Relaxed structures: Ti2TaB6

One point defect at a time was put into Ti2TaB6: Ti vacancy; Ta-on-Ti antisite; Ta vacancy. The perfect cell has 54 atoms. Its lattice was held, and the atoms relaxed.

A neutral Ti vacancy in Ti2TaB6 (P-31m), 54-atom cell, relaxed in r2SCAN:
{"group": "R32", "cell": {"a": 9.147, "c": 19.48}, "sites": [["B", "18f", 0.1089, 0.2194, 0.5819], ["B", "18f", 0.1089, 0.2194, 0.4181], ["B", "18f", 0.1093, 0.2212, 0.7497], ["B", "18f", 0.1094, 0.2212, 0.917], ["B", "18f", 0.1101, 0.2224, 0.2505], ["B", "18f", 0.1101, 0.2225, 0.0833], ["Ta", "9d", 0, 0.6663, 0], ["Ta", "9e", 0, 0.6678, 0.5], ["Ti", "3a", 0, 0, 0], ["Ti", "6c", 0, 0, 0.167], ["Ti", "6c", 0, 0, 0.334], ["Ti", "9d", 0, 0.3334, 0], ["Ti", "9e", 0, 0.3328, 0.5]]}

A neutral Ti vacancy in Ti2TaB6 (P-31m), 54-atom cell, relaxed in PBEsol:
{"group": "R32", "cell": {"a": 9.128, "c": 19.292}, "sites": [["B", "18f", 0.1089, 0.2195, 0.4181], ["B", "18f", 0.1089, 0.2195, 0.5819], ["B", "18f", 0.1093, 0.2212, 0.7497], ["B", "18f", 0.1093, 0.2212, 0.917], ["B", "18f", 0.1101, 0.2224, 0.2505], ["B", "18f", 0.1101, 0.2225, 0.0833], ["Ta", "9d", 0, 0.6662, 0], ["Ta", "9e", 0, 0.6675, 0.5], ["Ti", "3a", 0, 0, 0], ["Ti", "6c", 0, 0, 0.167], ["Ti", "6c", 0, 0, 0.334], ["Ti", "9d", 0, 0.3335, 0], ["Ti", "9e", 0, 0.3331, 0.5]]}

A neutral Ta-on-Ti antisite in Ti2TaB6 (P-31m), 54-atom cell, relaxed in r2SCAN:
{"group": "R32", "cell": {"a": 9.147, "c": 19.48}, "sites": [["B", "18f", 0.1093, 0.2209, 0.0832], ["B", "18f", 0.1093, 0.221, 0.2498], ["B", "18f", 0.1096, 0.2214, 0.9165], ["B", "18f", 0.1096, 0.2215, 0.75], ["B", "18f", 0.1101, 0.2227, 0.5841], ["B", "18f", 0.1101, 0.2227, 0.4156], ["Ta", "3b", 0, 0, 0.5], ["Ta", "9d", 0, 0.6669, 0], ["Ta", "9e", 0, 0.6665, 0.5], ["Ti", "3a", 0, 0, 0], ["Ti", "6c", 0, 0, 0.1666], ["Ti", "6c", 0, 0, 0.3333], ["Ti", "9d", 0, 0.3332, 0], ["Ti", "9e", 0, 0.3333, 0.5]]}

A neutral Ta-on-Ti antisite in Ti2TaB6 (P-31m), 54-atom cell, relaxed in PBEsol:
{"group": "R32", "cell": {"a": 9.128, "c": 19.292}, "sites": [["B", "18f", 0.1092, 0.2209, 0.0832], ["B", "18f", 0.1093, 0.221, 0.2498], ["B", "18f", 0.1095, 0.2214, 0.9165], ["B", "18f", 0.1096, 0.2215, 0.75], ["B", "18f", 0.11, 0.2228, 0.5841], ["B", "18f", 0.1101, 0.2227, 0.4156], ["Ta", "3b", 0, 0, 0.5], ["Ta", "9d", 0, 0.6669, 0], ["Ta", "9e", 0, 0.6665, 0.5], ["Ti", "3a", 0, 0, 0], ["Ti", "6c", 0, 0, 0.1666], ["Ti", "6c", 0, 0, 0.3332], ["Ti", "9d", 0, 0.3332, 0], ["Ti", "9e", 0, 0.3334, 0.5]]}

A neutral Ta vacancy in Ti2TaB6 (P-31m), 54-atom cell, relaxed in r2SCAN:
{"group": "R-3m", "cell": {"a": 9.147, "c": 19.48}, "sites": [["B", "18h", 0.1078, 0.5539, 0.2499], ["B", "18h", 0.1079, 0.554, 0.4173], ["B", "18h", 0.1098, 0.5549, 0.0835], ["B", "18h", 0.1098, 0.5549, 0.9162], ["B", "18h", 0.1101, 0.2203, 0.0809], ["B", "18h", 0.1102, 0.2204, 0.9189], ["Ta", "3b", 0, 0, 0.5], ["Ta", "6c", 0, 0, 0.1657], ["Ta", "6c", 0, 0, 0.333], ["Ti", "18f", 0, 0.3326, 0], ["Ti", "18g", 0, 0.3338, 0.5]]}

A neutral Ta vacancy in Ti2TaB6 (P-31m), 54-atom cell, relaxed in PBEsol:
{"group": "R-3m", "cell": {"a": 9.128, "c": 19.292}, "sites": [["B", "18h", 0.1078, 0.5539, 0.25], ["B", "18h", 0.1079, 0.5539, 0.4173], ["B", "18h", 0.1098, 0.5549, 0.0835], ["B", "18h", 0.1099, 0.5549, 0.9162], ["B", "18h", 0.1102, 0.2204, 0.0807], ["B", "18h", 0.1103, 0.2205, 0.9191], ["Ta", "3b", 0, 0, 0.5], ["Ta", "6c", 0, 0, 0.1654], ["Ta", "6c", 0, 0, 0.333], ["Ti", "18f", 0, 0.3331, 0], ["Ti", "18g", 0, 0.3339, 0.5]]}
